Relaxed structures: Zn3P2

In Zn3P2, every P atom was replaced by As or Sb. Each began in the structure of Zn3P2, and the atoms and the lattice relaxed within its symmetry.

Zn3As2 (P42/nmc), relaxed in PBEsol:
{"group": "P4_2/nmc", "origin": 2, "cell": {"a": 8.279, "c": 11.619}, "sites": [["As", "4c", 0.25, 0.75, 0.0014], ["As", "4d", 0.25, 0.25, 0.0024], ["As", "8f", 0.0016, 0.5016, 0.75], ["Zn", "8g", 0.0012, 0.75, 0.3912], ["Zn", "8g", 0.0232, 0.75, 0.8666], ["Zn", "8g", 0.0253, 0.25, 0.8625]]}

Zn3Sb2 (P42/nmc), unstable to distortion according to a learned potential, relaxed in PBEsol:
{"group": "P4_2/nmc", "origin": 2, "cell": {"a": 8.964, "c": 11.985}, "sites": [["Sb", "4c", 0.25, 0.75, 0.0419], ["Sb", "4d", 0.25, 0.25, 0.0016], ["Sb", "8f", 0.0198, 0.5198, 0.75], ["Zn", "8g", 0.0159, 0.25, 0.6289], ["Zn", "8g", 0.0349, 0.25, 0.8502], ["Zn", "8g", 0.0422, 0.75, 0.8881]]}

Zn3As2 (P42/nmc), held on the lattice of Zn3P2, relaxed in PBEsol:
{"group": "P4_2/nmc", "origin": 2, "cell": {"a": 7.986, "c": 11.22}, "sites": [["As", "4c", 0.25, 0.75, 0.5399], ["As", "4d", 0.25, 0.25, 0.4964], ["As", "8f", 0.0131, 0.5131, 0.25], ["Zn", "8g", 0.0035, 0.75, 0.1179], ["Zn", "8g", 0.0104, 0.25, 0.1522], ["Zn", "8g", 0.016, 0.75, 0.4063]]}
